Relaxed structures: Pb2Si3C3Sn2

In Pb2Si3C3Sn2, every Pb atom was replaced by Ti or Hf. Each began in the structure of Pb2Si3C3Sn2, and the atoms and the lattice relaxed within its symmetry.

Hf2Si3C3Sn2 (R3m), held on the lattice of Pb2Si3C3Sn2, relaxed in LDA:
{"group": "R3m", "cell": {"a": 3.205, "c": 59.692}, "sites": [["C", "3a", 0, 0, 0.0065], ["C", "3a", 0, 0, 0.3812], ["C", "3a", 0, 0, 0.6201], ["Hf", "3a", 0, 0, 0.1132], ["Hf", "3a", 0, 0, 0.895], ["Si", "3a", 0, 0, 0.0373], ["Si", "3a", 0, 0, 0.4127], ["Si", "3a", 0, 0, 0.9428], ["Sn", "3a", 0, 0, 0.184], ["Sn", "3a", 0, 0, 0.6572]]}
